Relaxed structures from a DFT study of interstitial F in GeTe (R3m)

They can include metastable forms and reference structures, such as a clean host or a free molecule. Learned potentials proposed many of the starting structures, and made any amorphous part.

A periodic cell (FGe25Te25, net moment 1 μB), relaxed in HSE06:
51
Lattice="0 0 -10.8076 10.4285 6.0209 -3.6025 0 -12.0418 -3.6025" pbc="T T T"
Ge 10.398 -1.21 -14.431
Ge 8.28 -4.924 -14.299
Te 0.063 -9.589 -13.014
Te 2.083 -6.023 -12.961
Te 6.169 -6.024 -12.965
Te 4.158 -2.4 -12.966
Te 6.267 1.21 -12.967
Te 8.399 4.849 -12.97
Te 8.332 -2.427 -12.936
Ge 6.317 3.645 -10.99
Ge 6.221 -3.626 -10.85
Ge 4.2 -0.012 -10.912
Ge 8.314 -0.048 -10.854
Ge 4.115 -7.228 -10.788
Ge 10.395 -3.676 -10.829
Ge 2.097 -3.616 -10.829
Ge 10.306 3.608 -10.698
F 0.958 -11.48 -10.454
Te 4.317 2.493 -9.537
Te 2.083 -8.432 -9.363
Te 2.157 -1.173 -9.409
Te 6.254 -1.21 -9.358
Te 8.298 2.33 -9.362
Te 0.01 -4.797 -9.338
Te 4.185 -4.813 -9.328
Te 8.309 -4.804 -9.285
Te 9.851 5.685 -8.827
Ge 2.417 1.392 -7.545
Ge 2.057 -6.017 -7.248
Ge 6.28 -6.027 -7.225
Ge 4.153 -2.436 -7.226
Ge 8.349 -2.4 -7.228
Ge 6.225 1.153 -7.187
Ge 10.401 1.175 -7.247
Ge 8.225 4.745 -6.961
Te 0.002 -7.243 -5.762
Te 4.183 -7.222 -5.763
Te 4.166 -0.005 -5.761
Te 2.065 -3.615 -5.73
Te 6.281 -3.616 -5.736
Te 8.352 0.009 -5.726
Te 10.424 3.575 -5.682
Te 6.061 3.497 -5.554
Ge 2.09 -8.402 -3.709
Ge 4.118 -4.823 -3.649
Ge 2.016 -1.204 -3.623
Ge 6.248 -1.234 -3.645
Ge 4.167 2.403 -3.641
Ge 8.351 2.429 -3.621
Te 2.036 1.174 -2.105
Ge 0.071 0.039 -0.08

A periodic cell (FGe25Te25, charge -1), relaxed in HSE06:
51
Lattice="0 0 -10.8076 10.4285 6.0209 -3.6025 0 -12.0418 -3.6025" pbc="T T T"
Ge 8.316 -4.841 -14.422
Ge 10.347 -1.187 -14.426
Te 0.081 -9.594 -12.958
Te 2.114 -6.024 -12.964
Te 6.275 -6.045 -12.98
Te 4.19 -2.447 -12.962
Te 6.288 1.219 -13.013
Te 8.421 4.86 -12.996
Te 8.333 -2.41 -12.93
Ge 6.304 3.636 -11.055
Ge 4.203 -0.036 -10.96
Ge 8.307 0.007 -10.857
Ge 2.1 -3.59 -10.819
Ge 6.227 -3.63 -10.819
Ge 10.398 -3.607 -10.847
Ge 10.396 3.597 -10.82
Ge 4.134 -7.434 -10.733
Te 4.252 2.451 -9.738
Te 2.162 -1.156 -9.355
Te 6.27 -1.182 -9.361
Te 10.406 -1.172 -9.359
Te 8.332 2.434 -9.378
Te 0.027 -4.775 -9.327
Te 4.188 -4.831 -9.332
Te 8.355 -4.789 -9.306
Te 10.415 6.009 -9.276
Te 1.941 -8.361 -9.21
Ge 2.04 -6.021 -7.257
Ge 6.286 -6.003 -7.277
Ge 4.146 -2.491 -7.217
Ge 8.373 -2.41 -7.215
Ge 10.399 1.183 -7.215
Ge 8.37 4.83 -7.198
Ge 2.098 1.208 -7.061
Ge 6.049 1.281 -7.132
F 4.144 2.386 -6.914
Te 4.2 -7.208 -5.807
Te 2.08 -3.624 -5.725
Te 6.309 -3.613 -5.723
Te 8.341 0.018 -5.729
Te 4.157 -0.164 -5.606
Te 6.395 3.693 -5.619
Ge 2.073 -8.389 -3.755
Ge 4.162 -4.852 -3.653
Ge 6.238 -1.248 -3.653
Ge 4.143 2.39 -3.693
Ge 8.374 2.421 -3.677
Ge 2.077 -1.239 -3.643
Te 2.094 1.206 -2.174
Te 0.032 -2.414 -2.101
Ge 0.058 0.031 -0.058

A periodic cell (FGe25Te25, charge +1), relaxed in DD-RSH-CAM:
51
Lattice="0 0 -10.8076 10.4285 6.0209 -3.6025 0 -12.0418 -3.6025" pbc="T T T"
Ge 10.412 -1.228 -14.454
Ge 8.22 -4.889 -14.354
Te 0.068 -9.605 -12.96
Te 6.149 -6.02 -12.963
Te 4.155 -2.39 -12.976
Te 6.26 1.222 -12.968
Te 2.078 -6.012 -12.943
Te 8.331 -2.427 -12.933
Te 8.386 4.842 -12.941
Ge 6.279 3.623 -10.996
Ge 4.107 -7.184 -10.872
Ge 10.392 -3.677 -10.881
Ge 6.221 -3.63 -10.898
Ge 8.304 -0.054 -10.872
Ge 4.181 -0.019 -10.909
Ge 2.106 -3.623 -10.809
Ge 10.308 3.54 -10.753
F 0.951 -11.488 -10.21
Te 4.278 2.47 -9.486
Te 2.115 -8.416 -9.361
Te 2.147 -1.16 -9.357
Te 8.291 2.312 -9.36
Te 0.015 -4.798 -9.326
Te 4.205 -4.811 -9.322
Te 6.261 -1.218 -9.342
Te 8.325 -4.763 -9.249
Te 9.785 5.647 -8.875
Ge 2.348 1.353 -7.507
Ge 2.056 -6.026 -7.281
Ge 6.26 1.126 -7.271
Ge 10.398 1.176 -7.295
Ge 6.274 -6.027 -7.24
Ge 4.145 -2.415 -7.249
Ge 8.345 -2.389 -7.208
Ge 8.32 4.802 -6.818
Te 0.009 -7.252 -5.771
Te 4.19 -7.235 -5.764
Te 4.198 0.016 -5.759
Te 2.066 -3.615 -5.726
Te 6.282 -3.612 -5.723
Te 8.363 0.025 -5.72
Te 6.195 3.574 -5.669
Ge 2.074 -8.413 -3.705
Ge 4.107 -4.829 -3.665
Ge 2.017 -1.204 -3.676
Ge 6.241 -1.23 -3.677
Ge 4.127 2.38 -3.638
Ge 8.348 2.422 -3.637
Te 2.071 1.195 -2.111
Te 0.04 -2.452 -2.044
Ge 0.042 0.021 -0.049

A periodic cell (FGe25Te25, net moment 1 μB), relaxed in DD-RSH-CAM:
51
Lattice="0 0 -10.8076 10.4285 6.0209 -3.6025 0 -12.0418 -3.6025" pbc="T T T"
Ge 10.399 -1.214 -14.447
Ge 8.287 -4.912 -14.327
Te 0.064 -9.589 -12.992
Te 8.403 4.851 -12.955
Te 2.09 -6.023 -12.935
Te 6.188 -6.024 -12.94
Te 4.163 -2.401 -12.947
Te 8.335 -2.423 -12.918
Te 6.266 1.209 -12.945
Ge 6.317 3.645 -11.012
Ge 6.22 -3.626 -10.868
Ge 4.198 -0.011 -10.923
Ge 8.31 -0.039 -10.86
Ge 4.112 -7.231 -10.808
Ge 10.387 -3.682 -10.849
Ge 2.091 -3.619 -10.846
Ge 10.32 3.607 -10.726
F 0.967 -11.474 -10.45
Te 4.324 2.497 -9.518
Te 2.158 -1.172 -9.387
Te 2.085 -8.441 -9.345
Te 0.012 -4.796 -9.319
Te 4.188 -4.817 -9.312
Te 8.306 -4.814 -9.272
Te 6.258 -1.204 -9.332
Te 8.307 2.347 -9.337
Te 9.893 5.709 -8.825
Ge 2.387 1.375 -7.563
Ge 2.05 -6.024 -7.268
Ge 10.4 1.175 -7.265
Ge 6.276 -6.032 -7.246
Ge 4.15 -2.433 -7.242
Ge 8.342 -2.403 -7.245
Ge 6.222 1.152 -7.207
Ge 8.2 4.731 -7.014
Te 0.003 -7.238 -5.742
Te 4.181 -7.222 -5.741
Te 2.07 -3.614 -5.712
Te 6.283 -3.615 -5.717
Te 4.159 0.002 -5.742
Te 8.35 0.013 -5.71
Te 10.414 3.577 -5.67
Te 6.077 3.506 -5.536
Ge 2.089 -8.403 -3.72
Ge 4.123 -4.83 -3.655
Ge 6.239 -1.237 -3.665
Ge 4.153 2.395 -3.651
Ge 2.007 -1.209 -3.643
Ge 8.344 2.428 -3.642
Te 2.042 1.177 -2.086
Ge 0.065 0.035 -0.095

A periodic cell (FGe25Te25, charge -1), relaxed in DD-RSH-CAM:
51
Lattice="0 0 -10.8076 10.4285 6.0209 -3.6025 0 -12.0418 -3.6025" pbc="T T T"
Ge 8.315 -4.841 -14.436
Ge 10.345 -1.187 -14.444
Te 6.277 -6.046 -12.964
Te 6.29 1.219 -12.998
Te 8.421 4.859 -12.983
Te 0.082 -9.593 -12.942
Te 2.113 -6.023 -12.947
Te 4.19 -2.448 -12.947
Te 8.335 -2.41 -12.915
Ge 6.306 3.637 -11.065
Ge 4.204 -0.034 -10.968
Ge 10.398 -3.606 -10.861
Ge 8.306 0.008 -10.869
Ge 4.133 -7.44 -10.751
Ge 2.099 -3.59 -10.834
Ge 6.228 -3.631 -10.833
Ge 10.395 3.596 -10.834
Te 4.255 2.454 -9.725
Te 8.333 2.436 -9.361
Te 0.027 -4.776 -9.313
Te 4.187 -4.842 -9.325
Te 8.356 -4.789 -9.292
Te 2.163 -1.155 -9.339
Te 6.271 -1.183 -9.345
Te 10.405 -1.172 -9.344
Te 10.421 6.013 -9.266
Te 1.944 -8.362 -9.199
Ge 2.04 -6.019 -7.269
Ge 6.287 -6.001 -7.292
Ge 4.146 -2.493 -7.235
Ge 8.373 -2.411 -7.231
Ge 10.398 1.185 -7.229
Ge 6.043 1.283 -7.15
Ge 8.369 4.83 -7.215
Ge 2.1 1.209 -7.074
F 4.142 2.385 -6.915
Te 4.201 -7.206 -5.793
Te 2.081 -3.622 -5.71
Te 6.308 -3.612 -5.709
Te 8.331 0.022 -5.721
Te 4.158 -0.162 -5.594
Te 6.39 3.69 -5.608
Ge 2.075 -8.388 -3.763
Ge 4.163 -4.854 -3.665
Ge 2.078 -1.239 -3.657
Ge 6.239 -1.249 -3.665
Ge 4.141 2.389 -3.706
Ge 8.376 2.421 -3.691
Te 2.094 1.206 -2.157
Te 0.032 -2.413 -2.087
Ge 0.059 0.031 -0.071
